Trigonal AgMn6VO12 from first principles

The starting structure is that of NaV4Mn3O12 (R-3), with Na replaced by Ag, and the V on one of its sites replaced by Mn.

VASP relaxed the atoms and the lattice in PBE+U, with PBE PAW potentials (O, V_pv, Mn_pv, Ag), a 520 eV cutoff, Gaussian smearing of 0.05 eV, U = 3.25 eV on V d, U = 3.9 eV on Mn d and 4×4×4 k-points along the computed cell's own vectors. r2SCAN was run once at that geometry, with no U, from the same starting spins. The spins are collinear and spin–orbit coupling is left out, so no moment has an orbital part. An atom's moment is the part within a sphere round it, so the atoms' moments needn't add up to the cell's. In a test, such moments on V to Ni lay typically 0.2 to 0.4 μB from measured ordered moments. In a test, a search of spin orders like the one below ended with antiparallel spins for three in four known antiferromagnets, and with parallel ones for seven in eight ferromagnets.

Computing times, on virtual CPUs of a shared Intel Xeon server
Method | k-points | Work | Runs | Total CPU time
PBE+U (VASP) | 4×4×4 | 1 cell of 20 atoms, relaxed | 5 | 89 min
r2SCAN (VASP) | 4×4×4 | 1 cell of 20 atoms, fixed geometry | 1 | 43 min
A total includes any relaxation, mostly from another method's geometry, and further runs for band edges, spin states, other properties or references, whose cells and meshes can differ.

The PBE+U formation energy is against the pure elements, each relaxed by the same method but with no U on V or Mn. It includes the fitted corrections of Wang et al. (2021) that the Materials Project uses: −0.687 eV for each O, −1.700 eV for each V and −1.668 eV for each Mn. In a test on known compounds, such values lay typically 0.05 eV per atom from measured enthalpies, and over 0.18 in one case of ten. It doesn't show whether the crystal is stable against other compounds.

The crystal is trigonal, R-3 (No. 148, hexagonal axes), with a = 10.634 Å, c = 6.513 Å. These and the sites are of the conventional cell, and the computed one has 20 atoms.

Element | Site | Position | Spin moment in PBE+U (μB) | Spin moment in r2SCAN (μB)
O | 18f | 0.1502, 0.0067, 0.3313 | −0.05 | −0.01
O | 18f | 0.2319, 0.2836, 0.0819 | −0.07 | 0.00
V | 3b | 0, 0, 1/2 | 0.39 | 0.51
Mn | 9d | 0, 1/2, 1/2 | 3.92 | 3.75
Mn | 9e | 0, 1/2, 0 | 3.95 | 3.82
Ag | 3a | 0, 0, 0 | 0.00 | 0.01

Net spin moment of the 20-atom cell: PBE+U gives 24.00 μB, r2SCAN gives 24.00 μB
Formation energy: PBE+U gives −1.885 eV/atom
Volume: PBE+U gives 10.63 Å³ per atom

In PBE+U the state given has parallel spins, and a gap at the computed k-points. Its spins started with sizes of 3 μB on V and 5 μB on Mn. The crystal was first relaxed from a start with parallel spins, and two other patterns of signs were then tried at that geometry. The first state is the one given. The nearest other had antiparallel spins that don't cancel, with a net moment of 8.00 μB for this cell, and lay 24 meV per atom of Mn or V above it. An order that wasn't tried may lie lower. The relaxation kept the symmetry of the atoms and their starting spins. Any distortions of under 0.02 Å were then averaged out.